Relaxed structures: Sn2Sb2Se5

In Sn2Sb2Se5, a fraction x of the Se atoms was replaced by Te. Every composition used one cell of 9 atoms with 5 of these sites, and the atoms and the lattice relaxed.

Sn2Sb2Se5 (Cm), relaxed in r2SCAN (our DFT code):
{"group": "Cm", "cell": {"a": 13.235, "b": 5.858, "c": 9.33, "beta": 134.37}, "sites": [["Sb", "2a", 0.1757, 0.5, 0.7804], ["Sb", "2a", 0.3024, 0, 0.1994], ["Se", "2a", 0.0151, 0, 0.0177], ["Se", "2a", 0.0927, 0.5, 0.4076], ["Se", "2a", 0.2117, 0, 0.8228], ["Se", "2a", 0.3065, 0.5, 0.1996], ["Se", "2a", 0.4146, 0, 0.6143], ["Sn", "2a", 0.0895, 0, 0.3775], ["Sn", "2a", 0.4919, 0, 0.9808]]}

Sn2Sb2Se5 (Cm), relaxed in BEEF-vdW (VASP):
{"group": "Cm", "cell": {"a": 13.545, "b": 5.957, "c": 9.53, "beta": 134.58}, "sites": [["Sb", "2a", 0.175, 0.5, 0.7846], ["Sb", "2a", 0.3061, 0, 0.2016], ["Se", "2a", 0.0154, 0, 0.0175], ["Se", "2a", 0.0894, 0.5, 0.4061], ["Se", "2a", 0.2127, 0, 0.827], ["Se", "2a", 0.3057, 0.5, 0.1957], ["Se", "2a", 0.4162, 0, 0.6143], ["Sn", "2a", 0.0892, 0, 0.3732], ["Sn", "2a", 0.4902, 0, 0.9799]]}

Sn2Sb2Se5 (Cm), relaxed in PBEsol+D3(BJ) (VASP):
{"group": "Cm", "cell": {"a": 12.769, "b": 5.73, "c": 9.023, "beta": 134.83}, "sites": [["Sb", "2a", 0.1077, 0, 0.4146], ["Sb", "2a", 0.4037, 0.5, 0.5964], ["Se", "2a", 0.1068, 0.5, 0.411], ["Se", "2a", 0.1963, 0, 0.7905], ["Se", "2a", 0.3043, 0.5, 0.2036], ["Se", "2a", 0.4006, 0, 0.5959], ["Se", "2a", 0.4953, 0.5, 0.995], ["Sn", "2a", 0.2902, 0, 0.1874], ["Sn", "2a", 0.4951, 0, 0.0057]]}

Sn2Sb2Se5 (Cm), relaxed in HSE06 (VASP):
{"group": "Cm", "cell": {"a": 13.277, "b": 5.83, "c": 9.358, "beta": 134.71}, "sites": [["Sb", "2a", 0.1804, 0.5, 0.5687], ["Sb", "2a", 0.3086, 0, 0.4113], ["Se", "2a", 0.0115, 0, 0.0071], ["Se", "2a", 0.0862, 0.5, 0.7721], ["Se", "2a", 0.2108, 0, 0.5978], ["Se", "2a", 0.3047, 0.5, 0.4164], ["Se", "2a", 0.4165, 0, 0.2206], ["Sn", "2a", 0.0927, 0, 0.8086], ["Sn", "2a", 0.4886, 0, 0.9973]]}

Sn2Sb2Se5 (Cm), relaxed in B3LYP (VASP):
{"group": "Cm", "cell": {"a": 14.198, "b": 5.979, "c": 10.037, "beta": 134.73}, "sites": [["Sb", "2a", 0.17, 0.5, 0.7982], ["Sb", "2a", 0.3164, 0, 0.1876], ["Se", "2a", 0.013, 0, 0.0302], ["Se", "2a", 0.0708, 0.5, 0.392], ["Se", "2a", 0.2246, 0, 0.8451], ["Se", "2a", 0.2998, 0.5, 0.1707], ["Se", "2a", 0.4302, 0, 0.6438], ["Sn", "2a", 0.0813, 0, 0.3513], ["Sn", "2a", 0.4938, 0, 0.9811]]}

Sn2Sb2Te2Se3 (Cm), unstable to distortion according to a learned potential, relaxed in PBEsol (our DFT code):
{"group": "Cm", "cell": {"a": 13.228, "b": 5.98, "c": 9.353, "beta": 134.98}, "sites": [["Sb", "2a", 0.0923, 0, 0.7772], ["Sb", "2a", 0.3792, 0.5, 0.1938], ["Se", "2a", 0.1027, 0.5, 0.7973], ["Se", "2a", 0.3099, 0.5, 0.4053], ["Se", "2a", 0.391, 0, 0.1866], ["Sn", "2a", 0.0053, 0.5, 0.0292], ["Sn", "2a", 0.2024, 0.5, 0.6111], ["Te", "2a", 0.0154, 0, 0.0184], ["Te", "2a", 0.2017, 0, 0.581]]}

Sn2Sb2Te2Se3 (Cm), unstable to distortion according to a learned potential, relaxed in PBEsol+D3(BJ) (VASP):
{"group": "Cm", "cell": {"a": 12.911, "b": 5.909, "c": 9.151, "beta": 134.76}, "sites": [["Sb", "2a", 0.1884, 0.5, 0.8102], ["Sb", "2a", 0.3168, 0, 0.2229], ["Se", "2a", 0.1967, 0, 0.8061], ["Se", "2a", 0.3049, 0.5, 0.2097], ["Se", "2a", 0.4, 0, 0.5934], ["Sn", "2a", 0.0945, 0, 0.3912], ["Sn", "2a", 0.4774, 0, 0.9723], ["Te", "2a", 0.128, 0.5, 0.4222], ["Te", "2a", 0.4934, 0.5, 0.972]]}

Sn2Sb2Te2Se3 (Cm), unstable to distortion according to a learned potential, relaxed in HSE06 (VASP):
{"group": "Cm", "cell": {"a": 13.334, "b": 6.01, "c": 9.473, "beta": 133.76}, "sites": [["Sb", "2a", 0.1194, 0, 0.4361], ["Sb", "2a", 0.4147, 0.5, 0.6001], ["Se", "2a", 0.1054, 0.5, 0.4001], ["Se", "2a", 0.1782, 0, 0.7642], ["Se", "2a", 0.3867, 0, 0.5812], ["Sn", "2a", 0.0093, 0.5, 0.0369], ["Sn", "2a", 0.2996, 0, 0.2142], ["Te", "2a", 0.2999, 0.5, 0.1851], ["Te", "2a", 0.4868, 0.5, 0.9822]]}

Sn2Sb2Te3Se2 (Cm), unstable to distortion according to a learned potential, relaxed in r2SCAN (our DFT code):
{"group": "Cm", "cell": {"a": 13.709, "b": 6.042, "c": 9.731, "beta": 134.45}, "sites": [["Sb", "2a", 0.1153, 0, 0.4241], ["Sb", "2a", 0.4056, 0.5, 0.5955], ["Se", "2a", 0.099, 0.5, 0.386], ["Se", "2a", 0.3812, 0, 0.5781], ["Sn", "2a", 0.0106, 0.5, 0.0344], ["Sn", "2a", 0.302, 0, 0.2214], ["Te", "2a", 0.1887, 0, 0.7807], ["Te", "2a", 0.3037, 0.5, 0.1958], ["Te", "2a", 0.4939, 0.5, 0.984]]}

Sn2Sb2Te3Se2 (Cm), unstable to distortion according to a learned potential, relaxed in PBEsol (our DFT code):
{"group": "Cm", "cell": {"a": 13.524, "b": 5.976, "c": 9.552, "beta": 134.84}, "sites": [["Sb", "2a", 0.1152, 0, 0.4215], ["Sb", "2a", 0.399, 0.5, 0.5892], ["Se", "2a", 0.1008, 0.5, 0.3896], ["Se", "2a", 0.3885, 0, 0.589], ["Sn", "2a", 0.0035, 0.5, 0.0209], ["Sn", "2a", 0.3043, 0, 0.2199], ["Te", "2a", 0.1919, 0, 0.7906], ["Te", "2a", 0.3038, 0.5, 0.1905], ["Te", "2a", 0.4931, 0.5, 0.9888]]}

Sn2Sb2Te3Se2 (Cm), unstable to distortion according to a learned potential, relaxed in BEEF-vdW (VASP):
{"group": "Cm", "cell": {"a": 13.904, "b": 6.148, "c": 9.892, "beta": 134.02}, "sites": [["Sb", "2a", 0.1175, 0, 0.4276], ["Sb", "2a", 0.4061, 0.5, 0.5952], ["Se", "2a", 0.1, 0.5, 0.3877], ["Se", "2a", 0.3794, 0, 0.5771], ["Sn", "2a", 0.0169, 0.5, 0.0409], ["Sn", "2a", 0.3, 0, 0.2211], ["Te", "2a", 0.185, 0, 0.7752], ["Te", "2a", 0.3045, 0.5, 0.1964], ["Te", "2a", 0.4906, 0.5, 0.9789]]}

Sn2Sb2Te3Se2 (Cm), unstable to distortion according to a learned potential, relaxed in PBEsol+D3(BJ) (VASP):
{"group": "Cm", "cell": {"a": 13.236, "b": 5.904, "c": 9.359, "beta": 134.83}, "sites": [["Sb", "2a", 0.1034, 0, 0.7924], ["Sb", "2a", 0.3843, 0.5, 0.1888], ["Se", "2a", 0.1034, 0.5, 0.8051], ["Se", "2a", 0.3986, 0, 0.1944], ["Sn", "2a", 0.1951, 0.5, 0.6097], ["Sn", "2a", 0.4966, 0, 0.0122], ["Te", "2a", 0.0126, 0, 0.0113], ["Te", "2a", 0.2001, 0, 0.5782], ["Te", "2a", 0.3059, 0.5, 0.4079]]}

Sn2Sb2Te3Se2 (Cm), unstable to distortion according to a learned potential, relaxed in HSE06 (VASP):
{"group": "Cm", "cell": {"a": 13.647, "b": 6.009, "c": 9.68, "beta": 134.13}, "sites": [["Sb", "2a", 0.1165, 0, 0.4231], ["Sb", "2a", 0.4059, 0.5, 0.5948], ["Se", "2a", 0.0986, 0.5, 0.3864], ["Se", "2a", 0.3797, 0, 0.578], ["Sn", "2a", 0.012, 0.5, 0.0354], ["Sn", "2a", 0.3018, 0, 0.2199], ["Te", "2a", 0.1856, 0, 0.7773], ["Te", "2a", 0.3052, 0.5, 0.1995], ["Te", "2a", 0.4946, 0.5, 0.9856]]}

Sn2Sb2Te3Se2 (Cm), unstable to distortion according to a learned potential, relaxed in B3LYP (VASP):
{"group": "Cm", "cell": {"a": 14.07, "b": 6.152, "c": 10.05, "beta": 132.07}, "sites": [["Sb", "2a", 0.1179, 0, 0.4264], ["Sb", "2a", 0.4116, 0.5, 0.6014], ["Se", "2a", 0.0941, 0.5, 0.3786], ["Se", "2a", 0.3648, 0, 0.563], ["Sn", "2a", 0.0308, 0.5, 0.057], ["Sn", "2a", 0.3006, 0, 0.2232], ["Te", "2a", 0.0011, 0, 0.9813], ["Te", "2a", 0.171, 0, 0.7543], ["Te", "2a", 0.3081, 0.5, 0.2149]]}

Sn2Sb2Te3Se2 (Cm), unstable to distortion according to a learned potential, relaxed in LDA (CP2K):
{"group": "Cm", "cell": {"a": 13.474, "b": 5.951, "c": 9.521, "beta": 134.94}, "sites": [["Sb", "2a", 0.1158, 0, 0.4231], ["Sb", "2a", 0.3989, 0.5, 0.588], ["Se", "2a", 0.0999, 0.5, 0.3878], ["Se", "2a", 0.389, 0, 0.5883], ["Sn", "2a", 0.0045, 0.5, 0.0241], ["Sn", "2a", 0.3028, 0, 0.2215], ["Te", "2a", 0.1935, 0, 0.7918], ["Te", "2a", 0.3022, 0.5, 0.1871], ["Te", "2a", 0.4935, 0.5, 0.9882]]}

Sn2Sb2Te4Se (Cm), relaxed in r2SCAN (our DFT code):
{"group": "Cm", "cell": {"a": 13.911, "b": 6.138, "c": 9.817, "beta": 134.85}, "sites": [["Sb", "2a", 0.1146, 0, 0.4274], ["Sb", "2a", 0.4058, 0.5, 0.5944], ["Se", "2a", 0.3806, 0, 0.5766], ["Sn", "2a", 0.2948, 0, 0.218], ["Sn", "2a", 0.4999, 0, 0.0104], ["Te", "2a", 0.1038, 0.5, 0.3974], ["Te", "2a", 0.1965, 0, 0.7889], ["Te", "2a", 0.3077, 0.5, 0.2018], ["Te", "2a", 0.4963, 0.5, 0.985]]}

Sn2Sb2Te4Se (Cm), relaxed in PBEsol (our DFT code):
{"group": "Cm", "cell": {"a": 13.621, "b": 6.078, "c": 9.561, "beta": 134.48}, "sites": [["Sb", "2a", 0.0944, 0, 0.7795], ["Sb", "2a", 0.3828, 0.5, 0.1845], ["Se", "2a", 0.1146, 0.5, 0.8141], ["Sn", "2a", 0.2071, 0.5, 0.6206], ["Sn", "2a", 0.4992, 0, 0.0082], ["Te", "2a", 0.0079, 0, 0.0065], ["Te", "2a", 0.1944, 0, 0.5846], ["Te", "2a", 0.3031, 0.5, 0.4018], ["Te", "2a", 0.3964, 0, 0.2003]]}

Sn2Sb2Te4Se (Cm), relaxed in PBEsol+D3(BJ) (VASP):
{"group": "Cm", "cell": {"a": 13.31, "b": 5.997, "c": 9.38, "beta": 134.38}, "sites": [["Sb", "2a", 0.0954, 0, 0.7792], ["Sb", "2a", 0.3829, 0.5, 0.1828], ["Se", "2a", 0.1073, 0.5, 0.8074], ["Sn", "2a", 0.2077, 0.5, 0.621], ["Sn", "2a", 0.4974, 0, 0.0059], ["Te", "2a", 0.0151, 0, 0.0157], ["Te", "2a", 0.1979, 0, 0.5789], ["Te", "2a", 0.3011, 0.5, 0.4023], ["Te", "2a", 0.3952, 0, 0.2069]]}

Sn2Sb2Te4Se (Cm), relaxed in HSE06 (VASP):
{"group": "Cm", "cell": {"a": 13.822, "b": 6.106, "c": 9.735, "beta": 134.26}, "sites": [["Sb", "2a", 0.1213, 0, 0.426], ["Sb", "2a", 0.4103, 0.5, 0.5939], ["Se", "2a", 0.3772, 0, 0.5744], ["Sn", "2a", 0.0076, 0.5, 0.0215], ["Sn", "2a", 0.2909, 0, 0.208], ["Te", "2a", 0.1019, 0.5, 0.4013], ["Te", "2a", 0.1903, 0, 0.7823], ["Te", "2a", 0.3059, 0.5, 0.2048], ["Te", "2a", 0.4946, 0.5, 0.9879]]}

Sn2Sb2Te5 (Cm), relaxed in BEEF-vdW (VASP):
{"group": "Cm", "cell": {"a": 14.279, "b": 6.33, "c": 10.055, "beta": 134.57}, "sites": [["Sb", "2a", 0.1791, 0.5, 0.7914], ["Sb", "2a", 0.3098, 0, 0.2059], ["Sn", "2a", 0.0867, 0, 0.3706], ["Sn", "2a", 0.4864, 0, 0.9806], ["Te", "2a", 0.0127, 0, 0.0082], ["Te", "2a", 0.1004, 0.5, 0.4119], ["Te", "2a", 0.2079, 0, 0.8178], ["Te", "2a", 0.3066, 0.5, 0.2042], ["Te", "2a", 0.4105, 0, 0.6094]]}

Sn2Sb2Te5 (Cm), relaxed in PBEsol+D3(BJ) (VASP):
{"group": "Cm", "cell": {"a": 13.433, "b": 6.08, "c": 9.478, "beta": 134.87}, "sites": [["Sb", "2a", 0.1135, 0, 0.4113], ["Sb", "2a", 0.4004, 0.5, 0.5842], ["Sn", "2a", 0.0029, 0.5, 0.0209], ["Sn", "2a", 0.2841, 0, 0.1854], ["Te", "2a", 0.1065, 0.5, 0.4235], ["Te", "2a", 0.1979, 0, 0.7946], ["Te", "2a", 0.2998, 0.5, 0.1863], ["Te", "2a", 0.4112, 0, 0.6075], ["Te", "2a", 0.4837, 0.5, 0.9864]]}

Sn2Sb2Te5 (Cm), relaxed in HSE06 (VASP):
{"group": "Cm", "cell": {"a": 13.965, "b": 6.185, "c": 9.853, "beta": 134.47}, "sites": [["Sb", "2a", 0.1801, 0.5, 0.7888], ["Sb", "2a", 0.3066, 0, 0.202], ["Sn", "2a", 0.0884, 0, 0.3757], ["Sn", "2a", 0.4895, 0, 0.9809], ["Te", "2a", 0.012, 0, 0.0114], ["Te", "2a", 0.099, 0.5, 0.4113], ["Te", "2a", 0.2085, 0, 0.8167], ["Te", "2a", 0.3059, 0.5, 0.2035], ["Te", "2a", 0.4101, 0, 0.6096]]}

Sn2Sb2Te5 (Cm), relaxed in B3LYP (VASP):
{"group": "Cm", "cell": {"a": 14.279, "b": 6.339, "c": 10.193, "beta": 130.91}, "sites": [["Sb", "2a", 0.1615, 0.5, 0.754], ["Sb", "2a", 0.2857, 0, 0.168], ["Sn", "2a", 0.0718, 0, 0.3691], ["Sn", "2a", 0.4958, 0, 0.9755], ["Te", "2a", 0.0309, 0, 0.0375], ["Te", "2a", 0.1042, 0.5, 0.4282], ["Te", "2a", 0.2227, 0, 0.8308], ["Te", "2a", 0.3078, 0.5, 0.2071], ["Te", "2a", 0.4195, 0, 0.6299]]}
